Relaxed structures: Cu2ZnSnS4

In Cu2ZnSnS4, one Sn atom in 4 was replaced by As, Se or Pt. All runs used one cell of 32 atoms, in which the atoms and the lattice relaxed.

As substituting for Sn in Cu2ZnSnS4 (I-42m), 1 in 4, relaxed in r2SCAN:
{"group": "I-4m2", "cell": {"a": 7.633, "c": 21.628}, "sites": [["As", "2a", 0, 0, 0], ["Cu", "16j", 0.2453, 0.2491, 0.8763], ["S", "8i", 0, 0.2417, 0.1837], ["S", "8i", 0, 0.2433, 0.6829], ["S", "8i", 0, 0.2555, 0.935], ["S", "8i", 0, 0.2571, 0.4333], ["Sn", "2b", 0, 0, 0.5], ["Sn", "2c", 0, 0.5, 0.25], ["Sn", "2d", 0, 0.5, 0.75], ["Zn", "4e", 0, 0, 0.2507], ["Zn", "4f", 0, 0.5, 0.0002]]}

As substituting for Sn in Cu2ZnSnS4 (I-42m), 1 in 4, relaxed in PBEsol:
{"group": "I-4m2", "cell": {"a": 7.587, "c": 21.428}, "sites": [["As", "2a", 0, 0, 0], ["Cu", "16j", 0.246, 0.2487, 0.8762], ["S", "8i", 0, 0.2398, 0.1828], ["S", "8i", 0, 0.2419, 0.6818], ["S", "8i", 0, 0.2568, 0.9344], ["S", "8i", 0, 0.259, 0.4323], ["Sn", "2b", 0, 0, 0.5], ["Sn", "2c", 0, 0.5, 0.25], ["Sn", "2d", 0, 0.5, 0.75], ["Zn", "4e", 0, 0, 0.251], ["Zn", "4f", 0, 0.5, 0.0002]]}

Se substituting for Sn in Cu2ZnSnS4 (I-42m), 1 in 4, relaxed in r2SCAN:
{"group": "I-4m2", "cell": {"a": 7.635, "c": 21.743}, "sites": [["Cu", "16j", 0.247, 0.251, 0.8757], ["S", "8i", 0, 0.2415, 0.684], ["S", "8i", 0, 0.2432, 0.1834], ["S", "8i", 0, 0.2577, 0.4338], ["S", "8i", 0, 0.2612, 0.9317], ["Se", "2a", 0, 0, 0], ["Sn", "2b", 0, 0, 0.5], ["Sn", "2c", 0, 0.5, 0.25], ["Sn", "2d", 0, 0.5, 0.75], ["Zn", "4e", 0, 0, 0.2492], ["Zn", "4f", 0, 0.5, 0.5009]]}

Se substituting for Sn in Cu2ZnSnS4 (I-42m), 1 in 4, relaxed in PBEsol:
{"group": "I-4m2", "cell": {"a": 7.59, "c": 21.517}, "sites": [["Cu", "16j", 0.2478, 0.2501, 0.8756], ["S", "8i", 0, 0.2406, 0.6826], ["S", "8i", 0, 0.241, 0.1826], ["S", "8i", 0, 0.2594, 0.4327], ["S", "8i", 0, 0.2611, 0.9315], ["Se", "2a", 0, 0, 0], ["Sn", "2b", 0, 0, 0.5], ["Sn", "2c", 0, 0.5, 0.25], ["Sn", "2d", 0, 0.5, 0.75], ["Zn", "4e", 0, 0, 0.2498], ["Zn", "4f", 0, 0.5, 0.5007]]}

Pt substituting for Sn in Cu2ZnSnS4 (I-42m), 1 in 4, relaxed in r2SCAN:
{"group": "I-4m2", "cell": {"a": 7.659, "c": 21.232}, "sites": [["Cu", "16j", 0.2394, 0.2511, 0.8782], ["Pt", "2a", 0, 0, 0], ["S", "8i", 0, 0.2408, 0.1826], ["S", "8i", 0, 0.2443, 0.6818], ["S", "8i", 0, 0.2521, 0.939], ["S", "8i", 0, 0.2569, 0.4327], ["Sn", "2b", 0, 0, 0.5], ["Sn", "2c", 0, 0.5, 0.25], ["Sn", "2d", 0, 0.5, 0.75], ["Zn", "4e", 0, 0, 0.2508], ["Zn", "4f", 0, 0.5, 0.5008]]}

Pt substituting for Sn in Cu2ZnSnS4 (I-42m), 1 in 4, relaxed in PBEsol:
{"group": "I-4m2", "cell": {"a": 7.605, "c": 21.08}, "sites": [["Cu", "16j", 0.2415, 0.2502, 0.8777], ["Pt", "2a", 0, 0, 0], ["S", "8i", 0, 0.2385, 0.1818], ["S", "8i", 0, 0.2426, 0.6805], ["S", "8i", 0, 0.2501, 0.9379], ["S", "8i", 0, 0.26, 0.4322], ["Sn", "2b", 0, 0, 0.5], ["Sn", "2c", 0, 0.5, 0.25], ["Sn", "2d", 0, 0.5, 0.75], ["Zn", "4e", 0, 0, 0.2513], ["Zn", "4f", 0, 0.5, 0.502]]}
